Computed properties of CuGaCr2Se6 (R3)

CuGaCr2Se6 was built from CuAlCr2Te6 (R3; itself made from GeCrTe3 by substitution) by replacing Te by Se, then replacing Al by Ga.

PBEsol: plane-wave DFT (Quantum ESPRESSO), gave the structure
SevenNet-0: machine-learned potential, relaxed for itself

Computing times, on virtual CPUs of a shared server
Method | k-points | One run
PBEsol (Quantum ESPRESSO) | 6×6×6 | 4 min on 16 CPUs
HSE06 (VASP) | 3×3×3 | not given
SevenNet-0 | n/a | under 1 s on 1 CPU
One run is the wall time to compute the 10-atom cell from scratch, at fixed geometry with those k-points, plus any analysis of its bands, orbitals and charges, which differs between methods.

The density of states is a broadened average over interpolated bands, and can be 20% or more from the value at the Fermi level itself. Bulk CuGaCr2Se6 was computed with parallel spins. At its relaxed geometry under PBEsol, one antiparallel start ends about 140 meV per magnetic atom higher, and no other order was tried.

data_CuGaCr2Se6
_symmetry_space_group_name_H-M 'R3'
_symmetry_Int_Tables_number 146
_cell_length_a 6.349
_cell_length_b 6.349
_cell_length_c 16.514
_cell_angle_alpha 90
_cell_angle_beta 90
_cell_angle_gamma 120
loop_
_atom_site_label
_atom_site_fract_x
_atom_site_fract_y
_atom_site_fract_z
Ga1 0 0 0.0439
Cr1 0 0 0.3392
Cr2 0 0 0.6713
Cu1 0 0 0.889
Se1 0.0299 0.3321 0.258
Se2 0.6412 0.0015 0.0942

At 0 K, SevenNet-0 finds no imaginary vibration in a supercell of 80 atoms.

Property | Method and value
Formation energy (eV/atom) | PBEsol gives −0.361, SevenNet-0 gives −0.423
Spin moment per atom (μB) | PBEsol gives 0.44
Volume per atom (Å³) | PBEsol gives 19.21, SevenNet-0 gives 22.25
Bulk modulus (GPa) | SevenNet-0 gives 19
Density of states at E_F (states/eV per atom) | PBEsol gives 0.34

It has no band gap in PBEsol, and the states at the Fermi level are mainly Se p and Cr d.